Relaxed structures: Hf3Zr3C2N4

In Hf3Zr3C2N4, one C atom in 6 (next to 6 Zr) was replaced by O, P or Ge. All runs used one cell of 36 atoms, in which the atoms and the lattice relaxed.

Hf3Zr3C2N4 (P3m1), relaxed in HSE06:
{"group": "P3m1", "cell": {"a": 3.245, "c": 15.873}, "sites": [["C", "1c", "2/3", "1/3", 0.0839], ["C", "1c", "2/3", "1/3", 0.5827], ["Hf", "1a", 0, 0, 0.5018], ["Hf", "1b", "1/3", "2/3", 0.6649], ["Hf", "1c", "2/3", "1/3", 0.334], ["N", "1a", 0, 0, 0.2564], ["N", "1a", 0, 0, 0.7497], ["N", "1b", "1/3", "2/3", 0.4144], ["N", "1b", "1/3", "2/3", 0.9129], ["Zr", "1a", 0, 0, 0.0006], ["Zr", "1b", "1/3", "2/3", 0.166], ["Zr", "1c", "2/3", "1/3", 0.8326]]}

O substituting for C (next to 6 Zr) in Hf3Zr3C2N4 (P3m1), 1 in 6, relaxed in r2SCAN:
{"group": "P31m", "cell": {"a": 5.628, "c": 15.887}, "sites": [["C", "1a", 0, 0, 0.5823], ["C", "2b", "1/3", "2/3", 0.0839], ["C", "2b", "1/3", "2/3", 0.5823], ["Hf", "1a", 0, 0, 0.3322], ["Hf", "2b", "1/3", "2/3", 0.3349], ["Hf", "3c", 0, 0.3331, 0.5016], ["Hf", "3c", 0, 0.6669, 0.6643], ["N", "3c", 0, 0.3319, 0.7488], ["N", "3c", 0, 0.333, 0.2556], ["N", "3c", 0, 0.6672, 0.915], ["N", "3c", 0, 0.6677, 0.4143], ["O", "1a", 0, 0, 0.0844], ["Zr", "1a", 0, 0, 0.8345], ["Zr", "2b", "1/3", "2/3", 0.8315], ["Zr", "3c", 0, 0.3469, 0.9987], ["Zr", "3c", 0, 0.6536, 0.169]]}

O substituting for C (next to 6 Zr) in Hf3Zr3C2N4 (P3m1), 1 in 6, relaxed in PBEsol:
{"group": "P31m", "cell": {"a": 5.59, "c": 15.776}, "sites": [["C", "1a", 0, 0, 0.4176], ["C", "2b", "1/3", "2/3", 0.4176], ["C", "2b", "1/3", "2/3", 0.916], ["Hf", "1a", 0, 0, 0.6677], ["Hf", "2b", "1/3", "2/3", 0.6653], ["Hf", "3c", 0, 0.3332, 0.4989], ["Hf", "3c", 0, 0.6668, 0.3352], ["N", "3c", 0, 0.3321, 0.251], ["N", "3c", 0, 0.3336, 0.7453], ["N", "3c", 0, 0.6665, 0.0848], ["N", "3c", 0, 0.6677, 0.5853], ["O", "1a", 0, 0, 0.9158], ["Zr", "1a", 0, 0, 0.1656], ["Zr", "2b", "1/3", "2/3", 0.1682], ["Zr", "3c", 0, 0.345, 0.0015], ["Zr", "3c", 0, 0.6553, 0.831]]}

O substituting for C (next to 6 Zr) in Hf3Zr3C2N4 (P3m1), 1 in 6, relaxed in HSE06:
{"group": "P31m", "cell": {"a": 5.613, "c": 15.835}, "sites": [["C", "1a", 0, 0, 0.4174], ["C", "2b", "1/3", "2/3", 0.4174], ["C", "2b", "1/3", "2/3", 0.9163], ["Hf", "1a", 0, 0, 0.6685], ["Hf", "2b", "1/3", "2/3", 0.6656], ["Hf", "3c", 0, 0.3332, 0.4985], ["Hf", "3c", 0, 0.6668, 0.3351], ["N", "3c", 0, 0.3319, 0.2502], ["N", "3c", 0, 0.3329, 0.7456], ["N", "3c", 0, 0.6674, 0.0847], ["N", "3c", 0, 0.6678, 0.5859], ["O", "1a", 0, 0, 0.9158], ["Zr", "1a", 0, 0, 0.1649], ["Zr", "2b", "1/3", "2/3", 0.168], ["Zr", "3c", 0, 0.3474, 0.0014], ["Zr", "3c", 0, 0.653, 0.8315]]}

P substituting for C (next to 6 Zr) in Hf3Zr3C2N4 (P3m1), 1 in 6, relaxed in r2SCAN:
{"group": "P31m", "cell": {"a": 5.678, "c": 16.047}, "sites": [["C", "1a", 0, 0, 0.4176], ["C", "2b", "1/3", "2/3", 0.4176], ["C", "2b", "1/3", "2/3", 0.9164], ["Hf", "1a", 0, 0, 0.6646], ["Hf", "2b", "1/3", "2/3", 0.6614], ["Hf", "3c", 0, 0.3325, 0.497], ["Hf", "3c", 0, 0.6674, 0.3368], ["N", "3c", 0, 0.3308, 0.7382], ["N", "3c", 0, 0.3327, 0.2533], ["N", "3c", 0, 0.6666, 0.5834], ["N", "3c", 0, 0.6694, 0.0914], ["P", "1a", 0, 0, 0.9154], ["Zr", "1a", 0, 0, 0.1688], ["Zr", "2b", "1/3", "2/3", 0.1721], ["Zr", "3c", 0, 0.3562, 0.0052], ["Zr", "3c", 0, 0.6419, 0.8276]]}

P substituting for C (next to 6 Zr) in Hf3Zr3C2N4 (P3m1), 1 in 6, relaxed in PBEsol:
{"group": "P31m", "cell": {"a": 5.639, "c": 15.928}, "sites": [["C", "1a", 0, 0, 0.4175], ["C", "2b", "1/3", "2/3", 0.4175], ["C", "2b", "1/3", "2/3", 0.9162], ["Hf", "1a", 0, 0, 0.6644], ["Hf", "2b", "1/3", "2/3", 0.6616], ["Hf", "3c", 0, 0.3326, 0.4976], ["Hf", "3c", 0, 0.6673, 0.3363], ["N", "3c", 0, 0.3305, 0.7395], ["N", "3c", 0, 0.333, 0.2532], ["N", "3c", 0, 0.6666, 0.583], ["N", "3c", 0, 0.6698, 0.0907], ["P", "1a", 0, 0, 0.9157], ["Zr", "1a", 0, 0, 0.169], ["Zr", "2b", "1/3", "2/3", 0.1718], ["Zr", "3c", 0, 0.3554, 0.0057], ["Zr", "3c", 0, 0.6433, 0.827]]}

P substituting for C (next to 6 Zr) in Hf3Zr3C2N4 (P3m1), 1 in 6, relaxed in HSE06:
{"group": "P31m", "cell": {"a": 5.664, "c": 15.991}, "sites": [["C", "1a", 0, 0, 0.4174], ["C", "2b", "1/3", "2/3", 0.4173], ["C", "2b", "1/3", "2/3", 0.9166], ["Hf", "1a", 0, 0, 0.6653], ["Hf", "2b", "1/3", "2/3", 0.662], ["Hf", "3c", 0, 0.3326, 0.3362], ["Hf", "3c", 0, 0.6675, 0.4971], ["N", "3c", 0, 0.3306, 0.0909], ["N", "3c", 0, 0.3333, 0.5837], ["N", "3c", 0, 0.6674, 0.2522], ["N", "3c", 0, 0.6689, 0.7395], ["P", "1a", 0, 0, 0.9158], ["Zr", "1a", 0, 0, 0.168], ["Zr", "2b", "1/3", "2/3", 0.1715], ["Zr", "3c", 0, 0.3583, 0.8281], ["Zr", "3c", 0, 0.6433, 0.0052]]}

Ge substituting for C (next to 6 Zr) in Hf3Zr3C2N4 (P3m1), 1 in 6, relaxed in r2SCAN:
{"group": "P31m", "cell": {"a": 5.691, "c": 16.099}, "sites": [["C", "1a", 0, 0, 0.4176], ["C", "2b", "1/3", "2/3", 0.4175], ["C", "2b", "1/3", "2/3", 0.9165], ["Ge", "1a", 0, 0, 0.9152], ["Hf", "1a", 0, 0, 0.664], ["Hf", "2b", "1/3", "2/3", 0.6604], ["Hf", "3c", 0, 0.3322, 0.4965], ["Hf", "3c", 0, 0.6678, 0.3372], ["N", "3c", 0, 0.332, 0.7362], ["N", "3c", 0, 0.3327, 0.2537], ["N", "3c", 0, 0.6666, 0.5829], ["N", "3c", 0, 0.6685, 0.0933], ["Zr", "1a", 0, 0, 0.1692], ["Zr", "2b", "1/3", "2/3", 0.1732], ["Zr", "3c", 0, 0.3605, 0.0058], ["Zr", "3c", 0, 0.6365, 0.8274]]}

Ge substituting for C (next to 6 Zr) in Hf3Zr3C2N4 (P3m1), 1 in 6, relaxed in PBEsol:
{"group": "P31m", "cell": {"a": 5.652, "c": 15.974}, "sites": [["C", "1a", 0, 0, 0.4175], ["C", "2b", "1/3", "2/3", 0.4175], ["C", "2b", "1/3", "2/3", 0.9163], ["Ge", "1a", 0, 0, 0.9156], ["Hf", "1a", 0, 0, 0.6637], ["Hf", "2b", "1/3", "2/3", 0.6605], ["Hf", "3c", 0, 0.3324, 0.4971], ["Hf", "3c", 0, 0.6676, 0.3366], ["N", "3c", 0, 0.3311, 0.7378], ["N", "3c", 0, 0.3328, 0.2537], ["N", "3c", 0, 0.6667, 0.5824], ["N", "3c", 0, 0.6694, 0.0924], ["Zr", "1a", 0, 0, 0.1696], ["Zr", "2b", "1/3", "2/3", 0.1729], ["Zr", "3c", 0, 0.3601, 0.0066], ["Zr", "3c", 0, 0.6378, 0.8264]]}

Ge substituting for C (next to 6 Zr) in Hf3Zr3C2N4 (P3m1), 1 in 6, relaxed in HSE06:
{"group": "P31m", "cell": {"a": 5.677, "c": 16.048}, "sites": [["C", "1a", 0, 0, 0.4173], ["C", "2b", "1/3", "2/3", 0.4173], ["C", "2b", "1/3", "2/3", 0.9167], ["Ge", "1a", 0, 0, 0.9156], ["Hf", "1a", 0, 0, 0.6647], ["Hf", "2b", "1/3", "2/3", 0.6609], ["Hf", "3c", 0, 0.332, 0.4966], ["Hf", "3c", 0, 0.668, 0.3366], ["N", "3c", 0, 0.3325, 0.7374], ["N", "3c", 0, 0.3326, 0.2526], ["N", "3c", 0, 0.6667, 0.5832], ["N", "3c", 0, 0.6683, 0.093], ["Zr", "1a", 0, 0, 0.1685], ["Zr", "2b", "1/3", "2/3", 0.1726], ["Zr", "3c", 0, 0.361, 0.0058], ["Zr", "3c", 0, 0.6366, 0.8279]]}
